Na2H2BiI (Pm)

This crystal was modelled from Na2H2PCl (Pm; itself made from NaOH by substitution) by replacing P by Sb, then replacing Cl by I, then replacing Sb by Bi.

How was it computed?
VASP relaxed the cell in PBE, with PBE PAW potentials (H, Na_pv, I, Bi_d), a 520 eV cutoff, Gaussian smearing of 0.1 eV. That geometry also served for the hybrid HSE06@PBE (GPAW).

Computing times, on virtual CPUs of a shared server
Method | k-points | One run
PBE (VASP) | 7×9×5 | not given
HSE06@PBE (GPAW) | 4×5×3 | 2.7 min on 2 CPUs
One run is the wall time to compute the 6-atom cell from scratch, at fixed geometry with those k-points, plus any analysis of its bands, orbitals and charges, which differs between methods.

A machine-learned potential finds that this structure, once disturbed, distorts and gains at least 23 meV per atom. The HSE06@PBE k-mesh misses a band edge, which was reached by a step of 0.12 eV along the PBE bands. Spin-orbit coupling is left out of the properties listed below, though the crystal holds Bi and I. The formation energy's elemental references include the I2 molecule.

Where are the atoms?
data_Na2H2BiI
_symmetry_space_group_name_H-M 'Pm'
_symmetry_Int_Tables_number 6
_cell_length_a 5.024
_cell_length_b 4.282
_cell_length_c 7.064
_cell_angle_alpha 90
_cell_angle_beta 98.14
_cell_angle_gamma 90
loop_
_atom_site_label
_atom_site_fract_x
_atom_site_fract_y
_atom_site_fract_z
H1 0.9805 0 0.8074
H2 0.7681 0.5 0.6252
Na1 0.8791 0 0.1304
Na2 0.2667 0.5 0.7006
Bi1 0.7347 0 0.5838
I1 0.371 0.5 0.1525

What is known of its stability?
At 0 K, the machine-learned potential MACE-MPA-0 finds it unstable, with imaginary vibration at the zone centre (down to 732i cm⁻¹).

What does the calculation predict?
Property | Method and value
Band gap (eV) | PBE gives 0.37, HSE06@PBE gives 0.96
Formation energy (eV/atom) | PBE gives −0.367
Volume per atom (Å³) | PBE gives 25.07
Harmonic-mean electron mass (m_e) | PBE gives 0.145

In PBE the gap is indirect; the valence edge is mainly Bi p; the conduction edge is mainly Bi p. Local-orbital PBEsol in the program SIESTA disagrees on the formation energy, giving −0.512 eV/atom. Local-orbital LDA in the program CP2K has no result, as its relaxation didn't settle in 14 steps.